Relaxed structures: TiWMoNi

In TiWMoNi, every Ti atom was replaced by Al or Nb. Each began in the structure of TiWMoNi, and the atoms and the lattice relaxed within its symmetry.

TiWMoNi (F-43m), relaxed in LDA (VASP):
{"group": "F-43m", "cell": {"a": 6.065}, "sites": [["Mo", "4a", 0, 0, 0], ["Ni", "4b", 0, 0, 0.5], ["Ti", "4c", 0.25, 0.25, 0.25], ["W", "4d", 0.25, 0.25, 0.75]]}

TiWMoNi (F-43m), relaxed in r2SCAN (our DFT code):
{"group": "F-43m", "cell": {"a": 6.145}, "sites": [["Mo", "4a", 0, 0, 0], ["Ni", "4b", 0, 0, 0.5], ["Ti", "4c", 0.25, 0.25, 0.25], ["W", "4d", 0.25, 0.25, 0.75]]}

AlWMoNi (F-43m), relaxed in PBEsol (our DFT code):
{"group": "F-43m", "cell": {"a": 6.071}, "sites": [["Al", "4c", 0.25, 0.25, 0.25], ["Mo", "4a", 0, 0, 0], ["Ni", "4b", 0, 0, 0.5], ["W", "4d", 0.25, 0.25, 0.75]]}

AlWMoNi (F-43m), relaxed in LDA (VASP):
{"group": "F-43m", "cell": {"a": 6.031}, "sites": [["Al", "4c", 0.25, 0.25, 0.25], ["Mo", "4a", 0, 0, 0], ["Ni", "4b", 0, 0, 0.5], ["W", "4d", 0.25, 0.25, 0.75]]}

NbWMoNi (F-43m), relaxed in PBEsol (our DFT code):
{"group": "F-43m", "cell": {"a": 6.189}, "sites": [["Mo", "4a", 0, 0, 0], ["Nb", "4c", 0.25, 0.25, 0.25], ["Ni", "4b", 0, 0, 0.5], ["W", "4d", 0.25, 0.25, 0.75]]}

NbWMoNi (F-43m), relaxed in LDA (VASP):
{"group": "F-43m", "cell": {"a": 6.159}, "sites": [["Mo", "4a", 0, 0, 0], ["Nb", "4c", 0.25, 0.25, 0.25], ["Ni", "4b", 0, 0, 0.5], ["W", "4d", 0.25, 0.25, 0.75]]}

NbWMoNi (F-43m), relaxed in r2SCAN (our DFT code):
{"group": "F-43m", "cell": {"a": 6.225}, "sites": [["Mo", "4a", 0, 0, 0], ["Nb", "4c", 0.25, 0.25, 0.25], ["Ni", "4b", 0, 0, 0.5], ["W", "4d", 0.25, 0.25, 0.75]]}
